Relaxed structures: La2Sc4As2S

Biaxial strain was applied to La2Sc4As2S in the (001) plane. Positive strain is tensile. Indices refer to the conventional cell of the ordered crystal (Cm). The atoms and the rest of the lattice relaxed, so that the only stress is the imposed one.

La2Sc4As2S (Cm), relaxed in HSE06:
{"group": "Cm", "cell": {"a": 12.362, "b": 3.869, "c": 9.096, "beta": 92.56}, "sites": [["As", "2a", 0.2444, 0.5, 0.2437], ["As", "2a", 0.2638, 0, 0.7529], ["La", "2a", 0.1258, 0.5, 0.9272], ["La", "2a", 0.3794, 0, 0.4458], ["S", "2a", 0.4733, 0.5, 0.0155], ["Sc", "2a", 0.0898, 0, 0.2565], ["Sc", "2a", 0.1635, 0.5, 0.5527], ["Sc", "2a", 0.3437, 0, 0.0609], ["Sc", "2a", 0.4164, 0.5, 0.7447]]}

La2Sc4As2S (Cm), -0.8% biaxial strain in the (001) plane, relaxed in r2SCAN:
{"group": "Cm", "cell": {"a": 12.332, "b": 3.838, "c": 9.134, "beta": 92.98}, "sites": [["As", "2a", 0.2409, 0.5, 0.2431], ["As", "2a", 0.2661, 0, 0.7515], ["La", "2a", 0.1275, 0.5, 0.9238], ["La", "2a", 0.379, 0, 0.4462], ["S", "2a", 0.4742, 0.5, 0.0159], ["Sc", "2a", 0.0868, 0, 0.2587], ["Sc", "2a", 0.1628, 0.5, 0.5533], ["Sc", "2a", 0.3439, 0, 0.0633], ["Sc", "2a", 0.4188, 0.5, 0.7442]]}

La2Sc4As2S (Cm), -0.8% biaxial strain in the (001) plane, relaxed in PBEsol:
{"group": "Cm", "cell": {"a": 12.183, "b": 3.778, "c": 8.942, "beta": 92.31}, "sites": [["As", "2a", 0.2377, 0.5, 0.2459], ["As", "2a", 0.2689, 0, 0.7486], ["La", "2a", 0.1276, 0.5, 0.9236], ["La", "2a", 0.3799, 0, 0.4428], ["S", "2a", 0.4742, 0.5, 0.018], ["Sc", "2a", 0.0826, 0, 0.2629], ["Sc", "2a", 0.1625, 0.5, 0.5544], ["Sc", "2a", 0.3421, 0, 0.0613], ["Sc", "2a", 0.4246, 0.5, 0.7426]]}

La2Sc4As2S (Cm), -0.8% biaxial strain in the (001) plane, relaxed in HSE06:
{"group": "Cm", "cell": {"a": 12.266, "b": 3.838, "c": 9.159, "beta": 92.83}, "sites": [["As", "2a", 0.2437, 0.5, 0.2432], ["As", "2a", 0.2641, 0, 0.7522], ["La", "2a", 0.127, 0.5, 0.9267], ["La", "2a", 0.3789, 0, 0.4465], ["S", "2a", 0.4736, 0.5, 0.0146], ["Sc", "2a", 0.0876, 0, 0.2565], ["Sc", "2a", 0.1626, 0.5, 0.5533], ["Sc", "2a", 0.3443, 0, 0.063], ["Sc", "2a", 0.4181, 0.5, 0.744]]}

La2Sc4As2S (Cm), -1.6% biaxial strain in the (001) plane, relaxed in r2SCAN:
{"group": "Cm", "cell": {"a": 12.232, "b": 3.807, "c": 9.204, "beta": 93.3}, "sites": [["As", "2a", 0.2402, 0.5, 0.2429], ["As", "2a", 0.2665, 0, 0.7504], ["La", "2a", 0.1288, 0.5, 0.9235], ["La", "2a", 0.3786, 0, 0.4469], ["S", "2a", 0.4745, 0.5, 0.0147], ["Sc", "2a", 0.0845, 0, 0.2587], ["Sc", "2a", 0.1619, 0.5, 0.5538], ["Sc", "2a", 0.3444, 0, 0.0657], ["Sc", "2a", 0.4207, 0.5, 0.7434]]}

La2Sc4As2S (Cm), -1.6% biaxial strain in the (001) plane, relaxed in PBEsol:
{"group": "Cm", "cell": {"a": 12.083, "b": 3.748, "c": 9.009, "beta": 92.61}, "sites": [["As", "2a", 0.2373, 0.5, 0.246], ["As", "2a", 0.2692, 0, 0.7478], ["La", "2a", 0.1286, 0.5, 0.9234], ["La", "2a", 0.3798, 0, 0.4439], ["S", "2a", 0.4742, 0.5, 0.0169], ["Sc", "2a", 0.0804, 0, 0.2626], ["Sc", "2a", 0.1619, 0.5, 0.5542], ["Sc", "2a", 0.342, 0, 0.0629], ["Sc", "2a", 0.4265, 0.5, 0.7422]]}

La2Sc4As2S (Cm), -1.6% biaxial strain in the (001) plane, relaxed in HSE06:
{"group": "Cm", "cell": {"a": 12.166, "b": 3.807, "c": 9.233, "beta": 93.18}, "sites": [["As", "2a", 0.2428, 0.5, 0.2426], ["As", "2a", 0.2643, 0, 0.7513], ["La", "2a", 0.1284, 0.5, 0.926], ["La", "2a", 0.3784, 0, 0.4472], ["S", "2a", 0.474, 0.5, 0.0134], ["Sc", "2a", 0.0852, 0, 0.2565], ["Sc", "2a", 0.1618, 0.5, 0.5541], ["Sc", "2a", 0.3452, 0, 0.0657], ["Sc", "2a", 0.4198, 0.5, 0.7433]]}

La2Sc4As2S (Cm), -2.4% biaxial strain in the (001) plane, relaxed in r2SCAN:
{"group": "Cm", "cell": {"a": 12.133, "b": 3.776, "c": 9.279, "beta": 93.6}, "sites": [["As", "2a", 0.2395, 0.5, 0.2428], ["As", "2a", 0.2666, 0, 0.7489], ["La", "2a", 0.1303, 0.5, 0.9233], ["La", "2a", 0.3783, 0, 0.4476], ["S", "2a", 0.4747, 0.5, 0.0136], ["Sc", "2a", 0.0821, 0, 0.2585], ["Sc", "2a", 0.161, 0.5, 0.5542], ["Sc", "2a", 0.3449, 0, 0.0687], ["Sc", "2a", 0.4226, 0.5, 0.7426]]}

La2Sc4As2S (Cm), -2.4% biaxial strain in the (001) plane, relaxed in PBEsol:
{"group": "Cm", "cell": {"a": 11.985, "b": 3.717, "c": 9.079, "beta": 92.88}, "sites": [["As", "2a", 0.2369, 0.5, 0.2462], ["As", "2a", 0.2694, 0, 0.7468], ["La", "2a", 0.1298, 0.5, 0.9234], ["La", "2a", 0.3798, 0, 0.4449], ["S", "2a", 0.4743, 0.5, 0.0159], ["Sc", "2a", 0.0783, 0, 0.2621], ["Sc", "2a", 0.1613, 0.5, 0.5539], ["Sc", "2a", 0.3419, 0, 0.0648], ["Sc", "2a", 0.4284, 0.5, 0.7419]]}

La2Sc4As2S (Cm), -2.4% biaxial strain in the (001) plane, relaxed in HSE06:
{"group": "Cm", "cell": {"a": 12.068, "b": 3.776, "c": 9.31, "beta": 93.51}, "sites": [["As", "2a", 0.2418, 0.5, 0.2422], ["As", "2a", 0.2644, 0, 0.7497], ["La", "2a", 0.13, 0.5, 0.9256], ["La", "2a", 0.3778, 0, 0.4478], ["S", "2a", 0.4744, 0.5, 0.0123], ["Sc", "2a", 0.0828, 0, 0.2564], ["Sc", "2a", 0.1609, 0.5, 0.5547], ["Sc", "2a", 0.3462, 0, 0.0691], ["Sc", "2a", 0.4216, 0.5, 0.7423]]}

La2Sc4As2S (Cm), -2.4% biaxial strain in the (001) plane, other dimensions held, relaxed in r2SCAN:
{"group": "Cm", "cell": {"a": 12.133, "b": 3.776, "c": 9.071, "beta": 92.67}, "sites": [["As", "2a", 0.2387, 0.5, 0.2458], ["As", "2a", 0.2684, 0, 0.7495], ["La", "2a", 0.1289, 0.5, 0.9242], ["La", "2a", 0.38, 0, 0.4454], ["S", "2a", 0.4733, 0.5, 0.015], ["Sc", "2a", 0.0821, 0, 0.2607], ["Sc", "2a", 0.1614, 0.5, 0.5545], ["Sc", "2a", 0.3424, 0, 0.0649], ["Sc", "2a", 0.4248, 0.5, 0.74]]}

La2Sc4As2S (Cm), -2.4% biaxial strain in the (001) plane, other dimensions held, relaxed in PBEsol:
{"group": "Cm", "cell": {"a": 11.986, "b": 3.717, "c": 8.88, "beta": 91.98}, "sites": [["As", "2a", 0.2357, 0.5, 0.2484], ["As", "2a", 0.2711, 0, 0.747], ["La", "2a", 0.1288, 0.5, 0.924], ["La", "2a", 0.3812, 0, 0.4421], ["S", "2a", 0.4731, 0.5, 0.0172], ["Sc", "2a", 0.0782, 0, 0.2649], ["Sc", "2a", 0.1614, 0.5, 0.5553], ["Sc", "2a", 0.3402, 0, 0.0624], ["Sc", "2a", 0.4303, 0.5, 0.7387]]}

La2Sc4As2S (Cm), -2.4% biaxial strain in the (001) plane, other dimensions held, relaxed in HSE06:
{"group": "Cm", "cell": {"a": 12.067, "b": 3.776, "c": 9.096, "beta": 92.5}, "sites": [["As", "2a", 0.2416, 0.5, 0.2462], ["As", "2a", 0.2662, 0, 0.7499], ["La", "2a", 0.1285, 0.5, 0.927], ["La", "2a", 0.3799, 0, 0.4459], ["S", "2a", 0.4728, 0.5, 0.0139], ["Sc", "2a", 0.0831, 0, 0.2583], ["Sc", "2a", 0.1611, 0.5, 0.554], ["Sc", "2a", 0.3429, 0, 0.0644], ["Sc", "2a", 0.4239, 0.5, 0.7403]]}
